Computed properties of GeSn4SeTe4 (I4mm)

GeSn4SeTe4 was built from PbSn4SeTe4 (I4mm; itself made from PbSn4Te5 by substitution) by replacing Pb by Ge.

The geometry is from PBE (420 eV cutoff) under symmetry constraints. Values from the machine-learned potential PET-MAD-S 1.6 follow a separate relaxation.

Computing times, on virtual CPUs of a shared Intel Xeon (Granite Rapids) server
Method | k-points | One run
PBE | 7×7×7 | 5.5 min on 2 CPUs
PET-MAD-S 1.6 | n/a | under 1 s on 1 CPU
One run is the wall time to compute the 10-atom cell from scratch, at fixed geometry with those k-points, plus any analysis of its bands, orbitals and charges, which differs between methods.

A machine-learned potential finds that this structure, once disturbed, distorts and gains at least 9 meV per atom.

The crystal is tetragonal (I4mm). Its primitive cell in fractional coordinates:
a, b, c = 4.442, 4.442, 16.161 Å; α, β, γ = 97.9°, 82.1°, 89.99°
Se 0.2974 0.7026 0.4053
Sn 0.6001 0.3999 0.7999
Sn 0.2083 0.7917 0.5834
Sn 0.8022 0.1978 0.3956
Sn 0.4021 0.5979 0.1958
Te 0.8983 0.1017 0.2034
Te 0.4977 0.5023 0.0046
Te 0.093 0.907 0.814
Te 0.697 0.303 0.606
Ge 0.0039 0.9961 0.9921

Ge has 6 Te at 2.82 to 3.35 Å.

At 0 K, PET-MAD-S 1.6 finds it unstable, with imaginary vibration at the zone centre (down to 92i cm⁻¹).

Property | PBE | PET-MAD-S 1.6
Formation energy (eV/atom) | −0.256 | −0.235
Volume per atom (Å³) | 31.27 | 30.71